Relaxed structures: BiSbSeTe2

In BiSbSeTe2, a fraction x of the Se atoms was replaced by S. Every composition used one cell of 10 atoms with 2 of these sites, and the atoms and the lattice relaxed.

BiSbSeTe2 (P2/m), relaxed in r2SCAN+D3(BJ) (our DFT code):
{"group": "P2/m", "cell": {"a": 7.372, "b": 4.246, "c": 10.512, "beta": 103.56}, "sites": [["Bi", "2m", 0.1088, 0, 0.3221], ["Sb", "2n", 0.3949, 0.5, 0.6775], ["Se", "1f", 0, 0.5, 0.5], ["Se", "1g", 0.5, 0, 0.5], ["Te", "2m", 0.29, 0, 0.8451], ["Te", "2n", 0.2249, 0.5, 0.1495]]}

BiSbSeTe2 (P2/m), relaxed in rVV10 (our DFT code):
{"group": "P2/m", "cell": {"a": 7.539, "b": 4.345, "c": 10.427, "beta": 103.92}, "sites": [["Bi", "2m", 0.1074, 0, 0.3173], ["Sb", "2n", 0.396, 0.5, 0.6826], ["Se", "1f", 0, 0.5, 0.5], ["Se", "1g", 0.5, 0, 0.5], ["Te", "2m", 0.2915, 0, 0.8543], ["Te", "2n", 0.2212, 0.5, 0.1401]]}

BiSbSeTe2 (P2/m), relaxed in LDA (VASP):
{"group": "P2/m", "cell": {"a": 7.32, "b": 4.217, "c": 10.039, "beta": 104.04}, "sites": [["Bi", "2m", 0.1068, 0, 0.3157], ["Sb", "2n", 0.3949, 0.5, 0.6804], ["Se", "1f", 0, 0.5, 0.5], ["Se", "1g", 0.5, 0, 0.5], ["Te", "2m", 0.294, 0, 0.8582], ["Te", "2n", 0.2209, 0.5, 0.1347]]}

BiSbSeTe2 (P2/m), relaxed in SCAN+rVV10 (VASP):
{"group": "P2/m", "cell": {"a": 7.369, "b": 4.247, "c": 10.446, "beta": 103.64}, "sites": [["Bi", "2m", 0.1067, 0, 0.3184], ["Sb", "2n", 0.394, 0.5, 0.6764], ["Se", "1f", 0, 0.5, 0.5], ["Se", "1g", 0.5, 0, 0.5], ["Te", "2m", 0.2918, 0, 0.8481], ["Te", "2n", 0.2241, 0.5, 0.1456]]}

Bi2Sb2SeSTe4 (P2/m), relaxed in rVV10 (our DFT code):
{"group": "P2/m", "cell": {"a": 7.483, "b": 4.32, "c": 10.373, "beta": 103.95}, "sites": [["Bi", "2m", 0.1144, 0, 0.3199], ["S", "1g", 0.5, 0, 0.5], ["Sb", "2n", 0.3966, 0.5, 0.6754], ["Se", "1f", 0, 0.5, 0.5], ["Te", "2m", 0.2901, 0, 0.8476], ["Te", "2n", 0.2227, 0.5, 0.1393]]}

Bi2Sb2SeSTe4 (P2/m), relaxed in LDA (VASP):
{"group": "P2/m", "cell": {"a": 7.271, "b": 4.194, "c": 9.971, "beta": 104.09}, "sites": [["Bi", "2m", 0.113, 0, 0.3179], ["S", "1g", 0.5, 0, 0.5], ["Sb", "2n", 0.3966, 0.5, 0.6725], ["Se", "1f", 0, 0.5, 0.5], ["Te", "2m", 0.2933, 0, 0.851], ["Te", "2n", 0.2221, 0.5, 0.1333]]}

Bi2Sb2SeSTe4 (P2/m), relaxed in SCAN+rVV10 (VASP):
{"group": "P2/m", "cell": {"a": 7.328, "b": 4.225, "c": 10.401, "beta": 103.59}, "sites": [["Bi", "2m", 0.1142, 0, 0.3219], ["S", "1g", 0.5, 0, 0.5], ["Sb", "2n", 0.3946, 0.5, 0.6694], ["Se", "1f", 0, 0.5, 0.5], ["Te", "2m", 0.2891, 0, 0.8408], ["Te", "2n", 0.2263, 0.5, 0.1457]]}

BiSbSTe2 (P2/m), relaxed in rVV10 (our DFT code):
{"group": "P2/m", "cell": {"a": 7.438, "b": 4.287, "c": 10.324, "beta": 103.9}, "sites": [["Bi", "2m", 0.1112, 0, 0.3285], ["S", "1f", 0, 0.5, 0.5], ["S", "1g", 0.5, 0, 0.5], ["Sb", "2n", 0.3938, 0.5, 0.674], ["Te", "2m", 0.2892, 0, 0.8486], ["Te", "2n", 0.2221, 0.5, 0.1465]]}

BiSbSTe2 (P2/m), relaxed in LDA (VASP):
{"group": "P2/m", "cell": {"a": 7.236, "b": 4.169, "c": 9.901, "beta": 104.12}, "sites": [["Bi", "2m", 0.1103, 0, 0.3264], ["S", "1f", 0, 0.5, 0.5], ["S", "1g", 0.5, 0, 0.5], ["Sb", "2n", 0.3921, 0.5, 0.6707], ["Te", "2m", 0.2923, 0, 0.8524], ["Te", "2n", 0.2223, 0.5, 0.1407]]}

BiSbSTe2 (P2/m), relaxed in SCAN+rVV10 (VASP):
{"group": "P2/m", "cell": {"a": 7.291, "b": 4.199, "c": 10.341, "beta": 103.76}, "sites": [["Bi", "2m", 0.109, 0, 0.3298], ["S", "1f", 0, 0.5, 0.5], ["S", "1g", 0.5, 0, 0.5], ["Sb", "2n", 0.393, 0.5, 0.6683], ["Te", "2m", 0.2907, 0, 0.8426], ["Te", "2n", 0.2238, 0.5, 0.1526]]}
